Monoclinic Co2PAs2Cl from first principles

The starting structure is that of CoAsS (P2_13), with S replaced by equal parts of P and Cl in one ordered arrangement.

How was it computed?
PBEsol: plane-wave DFT (VASP), gave the structure
SevenNet-0: machine-learned potential, relaxed for itself

Computing times, on virtual CPUs of a shared server
Method | k-points | One run
PBEsol (VASP) | 6×6×6 | 3.7 min on 4 CPUs
SevenNet-0 | n/a | under 1 s on 1 CPU
One run is the wall time to compute the 12-atom cell from scratch, at fixed geometry with those k-points, plus any analysis of its bands, orbitals and charges, which differs between methods.

The density of states is a broadened average over interpolated bands, and can be 20% or more from the value at the Fermi level itself. The properties listed below are for a state with no moment on Co. The formation energy's elemental references include orthorhombic P. The k-mesh alone can make changes of about 3% in the density of states, so its trend here is hardly resolved. A review of the runs doubts the density of states, as the average over energy may be far from the value at the Fermi level itself, and can even change the other way.

Where are the atoms?
The crystal is monoclinic (P21). Its primitive cell in POSCAR format:
Co2PAs2Cl
1.0
-0.012 0 -5.5495
0 5.5542 0
5.5922 0 0.0005
P Cl Co As
2 2 4 4
Direct
0.3833 0.1224 0.6246
0.6167 0.6224 0.3754
0.8721 0.3768 0.8777
0.1279 0.8768 0.1223
0.4981 0.4907 0.7397
0.5019 0.9907 0.2603
0.0128 0.9994 0.7444
0.9872 0.4994 0.2556
0.62 0.8765 0.8667
0.1462 0.6342 0.6079
0.38 0.3765 0.1333
0.8538 0.1342 0.3921

What does the calculation predict?
Method | Formation energy (eV/atom) | Volume per atom (Å³) | Bulk modulus (GPa) | Density of states within 0.4 eV of E_F (states/eV per atom)
PBEsol | −0.335 | 14.36 | n/a | 0.35
SevenNet-0 | −0.324 | 14.99 | 93 | n/a

It has no band gap in PBEsol, and the states at the Fermi level are mainly Co d.

What is known of its stability?
At 0 K, SevenNet-0 finds no imaginary vibration at the zone centre.